Computed properties of In3Al3AsN4Sb (Cm)

This crystal was modelled from In3Al3As5Sb (Cm; itself made from InAs by substitution) by replacing 80% of the As by N in an ordered pattern.

How was it computed?
r2SCAN: meta-GGA DFT (our DFT code), gave the structure
PBEsol: plane-wave DFT (our DFT code), relaxed for itself

Computing times, on virtual CPUs of a shared AMD EPYC server
Method | k-points | One run
r2SCAN (our DFT code) | 8×8×8 | 3.1 min on 2 CPUs
r2SCAN (VASP) | 8×8×8 | not given
PBEsol (our DFT code) | 8×8×8 | 3.8 min on 1 CPU
r2SCAN (our DFT code, second run) | 8×8×8 | 1.7 min on 2 CPUs
HISS+SOC (our DFT code) | 4×4×4 | 7.8 min on 8 CPUs
HSE06 (our DFT code) | 8×8×8 | 2.7 min on 16 CPUs
One run is the wall time to compute the 12-atom cell from scratch, at fixed geometry with those k-points, plus any analysis of its bands, orbitals and charges, which differs between methods.

An atom moved by 1.0 Å as the cell relaxed, so its bonds may not be those that it was built with. The density of states is a broadened average over interpolated bands, and can be 20% or more from the value at the Fermi level itself.

What does the calculation predict?
Method | Formation energy (eV/atom) | Volume per atom (Å³) | Density of states within 0.4 eV of E_F (states/eV per atom)
r2SCAN | −0.387 | 16.57 | 0.20
PBEsol | −0.309 | 16.47 | 0.21

It has no band gap in r2SCAN. It has none in HSE06 either. With 10×10×10 k-points in place of 8×8×8, r2SCAN gives a density of states within 0.4 eV of E_F of 0.18 states/eV per atom.

Where are the atoms?
The crystal is monoclinic (Cm). Its primitive cell in POSCAR format:
In3Al3AsN4Sb
1.0
0 -3.3477 0
-6.2047 1.6739 -0.0906
-1.8316 1.6739 -9.6004
Al N As In Sb
3 4 1 3 1
Direct
0.5335 0.1612 0.9057
0.8324 0.7415 0.9233
0.1339 0.5383 0.7295
0.0078 0.0348 0.9807
0.0227 0.4981 0.5472
0.6576 0.9772 0.3381
0.6494 0.4691 0.8297
0.3295 0.9426 0.7163
0.8329 0.1578 0.508
0.5262 0.6312 0.4211
0.135 0.068 0.2019
0.3393 0.5301 0.1484